Computed properties of HfTiN2 (P3m1)

The starting structure is that of TiN (Fm-3m), with 1/2 of the Ti replaced by Hf in one ordered arrangement.

PBEsol: plane-wave DFT (VASP), gave the structure
MACE-MPA-0: machine-learned potential, relaxed for itself

Computing times, on virtual CPUs of a shared server
Method | k-points | One run
PBEsol (VASP) | 12×12×2 | 3.1 min on 4 CPUs
MACE-MPA-0 | n/a | under 1 s on 1 CPU
One run is the wall time to compute the 12-atom cell from scratch, at fixed geometry with those k-points, plus any analysis of its bands, orbitals and charges, which differs between methods.

The density of states is a broadened average over interpolated bands, and can be 20% or more from the value at the Fermi level itself. The k-mesh alone can make changes of about 3% in the density of states, so its trend here is hardly resolved.

The crystal is trigonal (P3m1). Its primitive cell in fractional coordinates:
a, b, c = 3.094, 3.094, 14.996 Å; α, β, γ = 90°, 90°, 120°
N 0.6667 0.3333 0.085
N 0 0 0.2441
N 0.3333 0.6667 0.4163
N 0.6667 0.3333 0.5768
N 0 0 0.7517
N 0.3333 0.6667 0.9262
Ti 0 0 0.0078
Ti 0.3333 0.6667 0.1618
Ti 0 0 0.4972
Hf 0.6667 0.3333 0.3306
Hf 0.3333 0.6667 0.6624
Hf 0.6667 0.3333 0.8402

Property | PBEsol | MACE-MPA-0
Formation energy (eV/atom) | −1.942 | −1.787
Volume per atom (Å³) | 10.36 | 10.67
Bulk modulus (GPa) | n/a | 263
Density of states within 0.4 eV of E_F (states/eV per atom) | 0.35 | n/a

It has no band gap in PBEsol, and the states at the Fermi level are mainly Ti d and Hf d.

At 0 K, MACE-MPA-0 finds no imaginary vibration in a supercell of 48 atoms.